Relaxed structures: Si3Ge2Sn

In Si3Ge2Sn, one Sn atom in 4 (site 1 of 2) was replaced by In, Sb or Bi. All runs used one cell of 24 atoms, in which the atoms and the lattice relaxed.

Si3Ge2Sn (Pmm2), relaxed in vdW-DF2 (VASP):
{"group": "Pmm2", "cell": {"a": 4.143, "b": 4.165, "c": 17.771}, "sites": [["Ge", "1a", 0, 0, 0.2476], ["Ge", "1b", 0, 0.5, 0.5142], ["Ge", "1c", 0.5, 0, 0.0051], ["Ge", "1d", 0.5, 0.5, 0.0887], ["Si", "1a", 0, 0, 0.5928], ["Si", "1b", 0, 0.5, 0.1682], ["Si", "1b", 0, 0.5, 0.8179], ["Si", "1c", 0.5, 0, 0.3272], ["Si", "1c", 0.5, 0, 0.6679], ["Si", "1d", 0.5, 0.5, 0.7431], ["Sn", "1a", 0, 0, 0.9092], ["Sn", "1d", 0.5, 0.5, 0.418]]}

Si3Ge2Sn (Pmm2), relaxed in r2SCAN+SOC (our DFT code):
{"group": "Pmm2", "cell": {"a": 4.018, "b": 4.029, "c": 17.175}, "sites": [["Ge", "1a", 0, 0, 0.0066], ["Ge", "1b", 0, 0.5, 0.0886], ["Ge", "1c", 0.5, 0, 0.2469], ["Ge", "1d", 0.5, 0.5, 0.5127], ["Si", "1a", 0, 0, 0.326], ["Si", "1a", 0, 0, 0.6674], ["Si", "1b", 0, 0.5, 0.744], ["Si", "1c", 0.5, 0, 0.5909], ["Si", "1d", 0.5, 0.5, 0.1676], ["Si", "1d", 0.5, 0.5, 0.8199], ["Sn", "1b", 0, 0.5, 0.4175], ["Sn", "1c", 0.5, 0, 0.9118]]}

Si3Ge2Sn (Pmm2), relaxed in HSE06 (our DFT code):
{"group": "Pmm2", "cell": {"a": 4.019, "b": 4.03, "c": 17.172}, "sites": [["Ge", "1a", 0, 0, 0.0063], ["Ge", "1b", 0, 0.5, 0.0885], ["Ge", "1c", 0.5, 0, 0.2471], ["Ge", "1d", 0.5, 0.5, 0.5128], ["Si", "1a", 0, 0, 0.3263], ["Si", "1a", 0, 0, 0.6675], ["Si", "1b", 0, 0.5, 0.744], ["Si", "1c", 0.5, 0, 0.5912], ["Si", "1d", 0.5, 0.5, 0.1677], ["Si", "1d", 0.5, 0.5, 0.8197], ["Sn", "1b", 0, 0.5, 0.4176], ["Sn", "1c", 0.5, 0, 0.9115]]}

In substituting for Sn (site 1 of 2) in Si3Ge2Sn (Pmm2), 1 in 4, relaxed in r2SCAN (our DFT code):
24
Lattice="-3.9826 3.9992 0 -3.9826 -3.9992 0 -3.9826 0 17.4513" pbc="T T T"
Sn -1.991 0 1.523
In -5.974 0 1.567
Si -5.974 -2.003 3.193
Si -5.974 2.003 3.193
Si -3.983 -2 4.502
Si -3.983 2 4.502
Si -7.953 0 5.838
Si -3.995 0 5.838
Si -1.991 0 7.149
Si -5.974 0 7.171
Ge -5.974 -2.006 8.514
Ge -5.974 2.006 8.514
Sn -7.965 -2 10.165
Sn -7.965 2 10.165
Si -7.961 0 11.75
Si -3.987 0 11.75
Ge -9.956 0 13.112
Ge -5.974 0 13.127
Si -5.974 -2.006 14.491
Si -5.974 2.006 14.491
Ge -7.965 -2 15.868
Ge -7.965 2 15.868
Ge -8.001 0 17.289
Ge -3.947 0 17.289

In substituting for Sn (site 1 of 2) in Si3Ge2Sn (Pmm2), 1 in 4, relaxed in PBEsol (our DFT code):
24
Lattice="-3.9737 3.9886 0 -3.9737 -3.9886 0 -3.9737 0 17.4285" pbc="T T T"
Sn -1.987 0 1.518
In -5.961 0 1.576
Si -5.961 -2 3.191
Si -5.961 2 3.191
Si -3.974 -1.994 4.498
Si -3.974 1.994 4.498
Si -7.933 0 5.828
Si -3.988 0 5.828
Si -1.987 0 7.131
Si -5.961 0 7.159
Ge -5.96 -2.002 8.498
Ge -5.96 2.002 8.498
Sn -7.947 -1.994 10.149
Sn -7.947 1.994 10.149
Si -7.942 0 11.733
Si -3.979 0 11.733
Ge -9.934 0 13.094
Ge -5.961 0 13.109
Si -5.96 -2.001 14.472
Si -5.96 2.001 14.472
Ge -7.947 -1.994 15.849
Ge -7.947 1.994 15.849
Ge -11.877 0 17.274
Ge -7.992 0 17.274

In substituting for Sn (site 1 of 2) in Si3Ge2Sn (Pmm2), 1 in 4, relaxed in vdW-DF2 (VASP):
24
Lattice="-4.1064 4.1363 0 -4.1064 -4.1363 0 -4.1064 0 18.049" pbc="T T T"
Sn -2.053 0 1.615
In -6.16 0 1.684
Si -6.16 -2.075 3.343
Si -6.16 2.075 3.343
Si -4.106 -2.068 4.678
Si -4.106 2.068 4.678
Si -8.202 0 6.033
Si -4.118 0 6.033
Si -6.16 0 7.382
Si -2.053 0 7.366
Ge -6.16 -2.072 8.78
Ge -6.16 2.072 8.78
Sn -8.213 -2.068 10.501
Sn -8.213 2.068 10.501
Si -8.21 0 12.127
Si -4.109 0 12.127
Ge -10.266 0 13.547
Ge -6.16 0 13.554
Si -6.16 -2.072 14.972
Si -6.16 2.072 14.972
Ge -8.213 -2.068 16.402
Ge -8.213 2.068 16.402
Ge -12.266 0 17.907
Ge -8.266 0 17.907

In substituting for Sn (site 1 of 2) in Si3Ge2Sn (Pmm2), 1 in 4, relaxed in r2SCAN+SOC (our DFT code):
24
Lattice="-3.9828 3.9976 0 -3.9828 -3.9976 0 -3.9828 0 17.4492" pbc="T T T"
Sn -1.991 0 1.52
In -5.974 0 1.566
Si -5.974 -2.002 3.192
Si -5.974 2.002 3.192
Si -3.983 -1.999 4.501
Si -3.983 1.999 4.501
Si -7.953 0 5.838
Si -3.995 0 5.838
Si -1.991 0 7.148
Si -5.974 0 7.171
Ge -5.974 -2.005 8.514
Ge -5.974 2.005 8.514
Sn -7.966 -1.999 10.163
Sn -7.966 1.999 10.163
Si -7.961 0 11.748
Si -3.987 0 11.748
Ge -9.957 0 13.11
Ge -5.974 0 13.125
Si -5.974 -2.006 14.489
Si -5.974 2.006 14.489
Ge -7.966 -1.999 15.867
Ge -7.966 1.999 15.867
Ge -8.002 0 17.288
Ge -3.946 0 17.288

In substituting for Sn (site 1 of 2) in Si3Ge2Sn (Pmm2), 1 in 4, relaxed in HSE06 (our DFT code):
24
Lattice="-3.9823 3.9978 0 -3.9823 -3.9978 0 -3.9823 0 17.466" pbc="T T T"
Sn -1.991 0 1.538
In -5.973 0 1.581
Si -5.973 -2.003 3.205
Si -5.973 2.003 3.205
Si -3.982 -1.999 4.513
Si -3.982 1.999 4.513
Si -7.952 0 5.846
Si -3.995 0 5.846
Si -5.973 0 7.178
Si -1.991 0 7.155
Ge -5.973 -2.006 8.523
Ge -5.973 2.006 8.523
Sn -7.965 -1.999 10.17
Sn -7.965 1.999 10.17
Si -7.959 0 11.751
Si -3.987 0 11.751
Ge -9.956 0 13.112
Ge -5.973 0 13.13
Si -5.973 -2.008 14.496
Si -5.973 2.008 14.496
Ge -7.965 -1.999 15.873
Ge -7.965 1.999 15.873
Ge -7.998 0 17.304
Ge -3.948 0 17.304

Sb substituting for Sn (site 1 of 2) in Si3Ge2Sn (Pmm2), 1 in 4, relaxed in r2SCAN (our DFT code):
24
Lattice="-4.0256 4.0336 0 -4.0256 -4.0336 0 -4.0256 0 17.1389" pbc="T T T"
Sb -6.038 0 1.527
Sn -2.013 0 1.551
Si -6.038 -2.027 3.136
Si -6.038 2.027 3.136
Si -4.026 -2.017 4.413
Si -4.026 2.017 4.413
Si -8.061 0 5.708
Si -4.016 0 5.708
Si -6.038 0 7
Si -2.013 0 7.013
Ge -6.038 -2.016 8.341
Ge -6.038 2.016 8.341
Sn -8.051 -2.017 9.974
Sn -8.051 2.017 9.974
Si -8.052 0 11.543
Si -4.024 0 11.543
Ge -10.064 0 12.901
Ge -6.038 0 12.891
Si -6.038 -2.008 14.256
Si -6.038 2.008 14.256
Ge -8.051 -2.017 15.592
Ge -8.051 2.017 15.592
Ge -8.006 0 16.998
Ge -4.071 0 16.998

Sb substituting for Sn (site 1 of 2) in Si3Ge2Sn (Pmm2), 1 in 4, relaxed in PBEsol (our DFT code):
24
Lattice="-4.0185 4.0276 0 -4.0185 -4.0276 0 -4.0185 0 17.0974" pbc="T T T"
Sb -6.028 0 1.525
Sn -2.009 0 1.56
Si -6.028 -2.021 3.136
Si -6.028 2.021 3.136
Si -4.019 -2.014 4.407
Si -4.019 2.014 4.407
Si -8.049 0 5.693
Si -4.006 0 5.693
Si -6.028 0 6.974
Si -2.009 0 6.993
Ge -6.028 -2.011 8.314
Ge -6.028 2.011 8.314
Sn -8.037 -2.014 9.946
Sn -8.037 2.014 9.946
Si -8.04 0 11.512
Si -4.016 0 11.512
Ge -10.046 0 12.87
Ge -6.028 0 12.855
Si -6.028 -2.003 14.219
Si -6.028 2.003 14.219
Ge -8.037 -2.014 15.556
Ge -8.037 2.014 15.556
Ge -7.988 0 16.962
Ge -4.067 0 16.962

Sb substituting for Sn (site 1 of 2) in Si3Ge2Sn (Pmm2), 1 in 4, relaxed in vdW-DF2 (VASP):
24
Lattice="-4.1643 4.1907 0 -4.1643 -4.1907 0 -4.1643 0 17.8183" pbc="T T T"
Sb -6.247 0 1.639
Sn -2.082 0 1.65
Si -6.247 -2.112 3.302
Si -6.247 2.112 3.302
Si -4.164 -2.095 4.607
Si -4.164 2.095 4.607
Si -8.338 0 5.933
Si -4.155 0 5.933
Si -6.247 0 7.251
Si -2.082 0 7.263
Ge -6.247 -2.092 8.648
Ge -6.247 2.092 8.648
Sn -8.329 -2.095 10.358
Sn -8.329 2.095 10.358
Si -8.331 0 11.971
Si -4.162 0 11.971
Ge -10.411 0 13.39
Ge -6.247 0 13.38
Si -6.247 -2.087 14.797
Si -6.247 2.087 14.797
Ge -8.329 -2.095 16.214
Ge -8.329 2.095 16.214
Ge -8.289 0 17.702
Ge -4.204 0 17.702

Sb substituting for Sn (site 1 of 2) in Si3Ge2Sn (Pmm2), 1 in 4, relaxed in r2SCAN+SOC (our DFT code):
24
Lattice="-4.0244 4.0324 0 -4.0244 -4.0324 0 -4.0244 0 17.1391" pbc="T T T"
Sb -6.037 0 1.525
Sn -2.012 0 1.55
Si -6.037 -2.027 3.135
Si -6.037 2.027 3.135
Si -4.024 -2.016 4.413
Si -4.024 2.016 4.413
Si -8.059 0 5.709
Si -4.015 0 5.709
Si -6.037 0 7.001
Si -2.012 0 7.014
Ge -6.037 -2.015 8.342
Ge -6.037 2.015 8.342
Sn -8.049 -2.016 9.975
Sn -8.049 2.016 9.975
Si -8.05 0 11.544
Si -4.023 0 11.544
Ge -10.061 0 12.901
Ge -6.037 0 12.891
Si -6.037 -2.008 14.255
Si -6.037 2.008 14.255
Ge -8.049 -2.016 15.592
Ge -8.049 2.016 15.592
Ge -8.003 0 16.998
Ge -4.07 0 16.998

Sb substituting for Sn (site 1 of 2) in Si3Ge2Sn (Pmm2), 1 in 4, relaxed in HSE06 (our DFT code):
24
Lattice="-4.026 4.03 0 -4.026 -4.03 0 -4.026 0 17.131" pbc="T T T"
Sb -6.039 0 1.532
Sn -2.013 0 1.556
Si -6.039 -2.024 3.132
Si -6.039 2.024 3.132
Si -4.026 -2.015 4.407
Si -4.026 2.015 4.407
Si -8.063 0 5.701
Si -4.015 0 5.701
Si -6.039 0 6.988
Si -2.013 0 7.003
Ge -6.039 -2.013 8.335
Ge -6.039 2.013 8.335
Sn -8.052 -2.015 9.966
Sn -8.052 2.015 9.966
Si -8.053 0 11.534
Si -4.025 0 11.534
Ge -10.065 0 12.894
Ge -6.039 0 12.884
Si -6.039 -2.007 14.252
Si -6.039 2.007 14.252
Ge -8.052 -2.015 15.593
Ge -8.052 2.015 15.593
Ge -8.01 0 17.004
Ge -4.068 0 17.004

Bi substituting for Sn (site 1 of 2) in Si3Ge2Sn (Pmm2), 1 in 4, relaxed in r2SCAN (our DFT code):
24
Lattice="-4.0277 4.0413 0 -4.0277 -4.0413 0 -4.0277 0 17.2579" pbc="T T T"
Bi -6.042 0 1.521
Sn -2.014 0 1.573
Si -6.042 -2.073 3.217
Si -6.042 2.073 3.217
Si -4.028 -2.021 4.483
Si -4.028 2.021 4.483
Si -8.052 0 5.776
Si -4.031 0 5.776
Si -6.042 0 7.081
Si -2.014 0 7.069
Ge -6.042 -2.026 8.406
Ge -6.042 2.026 8.406
Sn -8.055 -2.021 10.04
Sn -8.055 2.021 10.04
Si -8.048 0 11.608
Si -4.035 0 11.608
Ge -10.069 0 12.951
Ge -6.042 0 12.974
Si -6.042 -2.029 14.325
Si -6.042 2.029 14.325
Ge -8.055 -2.021 15.675
Ge -8.055 2.021 15.675
Ge -7.944 0 17.063
Ge -4.139 0 17.063

Bi substituting for Sn (site 1 of 2) in Si3Ge2Sn (Pmm2), 1 in 4, relaxed in PBEsol (our DFT code):
24
Lattice="-4.023 4.0358 0 -4.023 -4.0358 0 -4.023 0 17.1909" pbc="T T T"
Bi -6.035 0 1.513
Sn -2.012 0 1.583
Si -6.035 -2.062 3.208
Si -6.035 2.062 3.208
Si -4.023 -2.018 4.47
Si -4.023 2.018 4.47
Si -8.044 0 5.753
Si -4.025 0 5.753
Si -6.035 0 7.047
Si -2.012 0 7.037
Ge -6.035 -2.023 8.369
Ge -6.035 2.023 8.369
Sn -8.046 -2.018 9.999
Sn -8.046 2.018 9.999
Si -8.039 0 11.562
Si -4.031 0 11.562
Ge -10.058 0 12.899
Ge -6.035 0 12.924
Si -6.035 -2.026 14.267
Si -6.035 2.026 14.267
Ge -8.046 -2.018 15.611
Ge -8.046 2.018 15.611
Ge -7.928 0 17
Ge -4.141 0 17

Bi substituting for Sn (site 1 of 2) in Si3Ge2Sn (Pmm2), 1 in 4, relaxed in vdW-DF2 (VASP):
24
Lattice="-4.1685 4.1934 0 -4.1685 -4.1934 0 -4.1685 0 17.9495" pbc="T T T"
Bi -6.253 0 1.627
Sn -2.084 0 1.675
Si -6.253 -2.148 3.373
Si -6.253 2.148 3.373
Si -4.168 -2.097 4.68
Si -4.168 2.097 4.68
Si -8.335 0 6.01
Si -4.171 0 6.01
Si -6.253 0 7.339
Si -2.084 0 7.334
Ge -6.253 -2.098 8.73
Ge -6.253 2.098 8.73
Sn -8.337 -2.097 10.438
Sn -8.337 2.097 10.438
Si -8.332 0 12.05
Si -4.174 0 12.05
Ge -10.421 0 13.451
Ge -6.253 0 13.474
Si -6.253 -2.108 14.874
Si -6.253 2.108 14.874
Ge -8.337 -2.097 16.29
Ge -8.337 2.097 16.29
Ge -8.235 0 17.777
Ge -4.27 0 17.777

Bi substituting for Sn (site 1 of 2) in Si3Ge2Sn (Pmm2), 1 in 4, relaxed in r2SCAN+SOC (our DFT code):
24
Lattice="-4.0252 4.0399 0 -4.0252 -4.0399 0 -4.0252 0 17.2657" pbc="T T T"
Bi -6.038 0 1.523
Sn -2.013 0 1.574
Si -6.038 -2.075 3.219
Si -6.038 2.075 3.219
Si -4.025 -2.02 4.486
Si -4.025 2.02 4.486
Si -8.047 0 5.78
Si -4.029 0 5.78
Si -6.038 0 7.086
Si -2.013 0 7.073
Ge -6.038 -2.026 8.411
Ge -6.038 2.026 8.411
Sn -8.05 -2.02 10.045
Sn -8.05 2.02 10.045
Si -8.043 0 11.612
Si -4.033 0 11.612
Ge -10.063 0 12.956
Ge -6.038 0 12.979
Si -6.038 -2.028 14.33
Si -6.038 2.028 14.33
Ge -8.05 -2.02 15.68
Ge -8.05 2.02 15.68
Ge -7.937 0 17.069
Ge -4.138 0 17.069

Bi substituting for Sn (site 1 of 2) in Si3Ge2Sn (Pmm2), 1 in 4, relaxed in HSE06 (our DFT code):
24
Lattice="-4.0253 4.0401 0 -4.0253 -4.0401 0 -4.0253 0 17.2572" pbc="T T T"
Bi -6.038 0 1.525
Sn -2.013 0 1.577
Si -6.038 -2.072 3.211
Si -6.038 2.072 3.211
Si -4.025 -2.02 4.48
Si -4.025 2.02 4.48
Si -8.048 0 5.771
Si -4.028 0 5.771
Si -6.038 0 7.077
Si -2.013 0 7.065
Ge -6.038 -2.026 8.407
Ge -6.038 2.026 8.407
Sn -8.051 -2.02 10.039
Sn -8.051 2.02 10.039
Si -8.043 0 11.603
Si -4.033 0 11.603
Ge -10.063 0 12.949
Ge -6.038 0 12.974
Si -6.038 -2.028 14.326
Si -6.038 2.028 14.326
Ge -8.051 -2.02 15.679
Ge -8.051 2.02 15.679
Ge -7.939 0 17.071
Ge -4.137 0 17.071
